Relaxed structures: MgS

Biaxial strain was applied to MgS in the (001) plane. Positive strain is tensile. The atoms and the rest of the lattice relaxed, so that the only stress is the imposed one.

MgS (Fm-3m), -1.5% biaxial strain in the (001) plane, relaxed in PBE (VASP):
{"group": "I4/mmm", "cell": {"a": 3.638, "c": 5.272}, "sites": [["Mg", "2a", 0, 0, 0], ["S", "2b", 0, 0, 0.5]]}

MgS (Fm-3m), +1.5% biaxial strain in the (001) plane, relaxed in PBE (VASP):
{"group": "I4/mmm", "cell": {"a": 3.749, "c": 5.178}, "sites": [["Mg", "2a", 0, 0, 0], ["S", "2b", 0, 0, 0.5]]}

MgS (Fm-3m), +3% biaxial strain in the (001) plane, relaxed in PBE (VASP):
{"group": "I4/mmm", "cell": {"a": 3.804, "c": 5.136}, "sites": [["Mg", "2a", 0, 0, 0], ["S", "2b", 0, 0, 0.5]]}

MgS (Fm-3m), +3% biaxial strain in the (001) plane, other dimensions held, relaxed in PBE (VASP):
{"group": "I4/mmm", "cell": {"a": 3.804, "c": 5.224}, "sites": [["Mg", "2a", 0, 0, 0], ["S", "2b", 0, 0, 0.5]]}
